Crystal record: FeNbO3 (R-3)

FeNbO3 was derived from MnNbO3 (R-3) by replacing Mn by Fe.

Structure relaxed by r2SCAN in the program VASP. Relaxed separately: PBEsol (VASP).

Computing times, on virtual CPUs of a shared AMD EPYC server
Method | k-points | One run
r2SCAN (VASP) | 8×8×8 | not given
r2SCAN (GPAW) | 8×8×8 | 35 min on 8 CPUs
PBEsol (VASP) | 8×8×8 | not given
HSE06 (VASP) | 5×5×5 | not given
One run is the wall time to compute the 10-atom cell from scratch, at fixed geometry with those k-points, plus any analysis of its bands, orbitals and charges, which differs between methods.

A machine-learned potential finds that this structure, once disturbed, distorts and gains at least 44 meV per atom. r2SCAN often misses the gap of magnetic compounds like this one. The density of states is a broadened average over interpolated bands, and can be 20% or more from the value at the Fermi level itself. Bulk FeNbO3 was computed with parallel spins. At its relaxed geometry under PBEsol, one antiparallel start ends about 205 meV per magnetic atom higher, and no other order was tried.

The crystal is trigonal (R-3). Its primitive cell in JSON:
{"lattice_angstrom": [[2.5967, 1.4992, 4.732], [-2.5967, 1.4992, 4.732], [0.0, -2.9984, 4.732]], "species": ["O", "O", "O", "O", "O", "O", "Fe", "Fe", "Nb", "Nb"], "fractional": [[0.0683, 0.4316, 0.7474], [0.9317, 0.5684, 0.2526], [0.4316, 0.7474, 0.0683], [0.5684, 0.2526, 0.9317], [0.7474, 0.0683, 0.4316], [0.2526, 0.9317, 0.5684], [0.851, 0.851, 0.851], [0.149, 0.149, 0.149], [0.6551, 0.6551, 0.6551], [0.3449, 0.3449, 0.3449]]}

Property | Method and value
Formation energy (eV/atom) | r2SCAN gives −2.183, PBEsol gives −1.960
Spin moment per atom (μB) | r2SCAN gives 0.60, PBEsol gives 0.61
Volume per atom (Å³) | r2SCAN gives 11.05, PBEsol gives 10.77
Density of states at E_F (states/eV per atom) | r2SCAN gives 0.39, PBEsol gives 0.66

It has no band gap in r2SCAN, and the states at the Fermi level are mainly Fe d and Nb d. PBEsol+DMFT in the program w2dynamics has no result, as it moved more charge than its fixed density allows.

At 0 K, the machine-learned potential PET-OMat-S finds it unstable, with imaginary vibration at the zone centre (down to 213i cm⁻¹).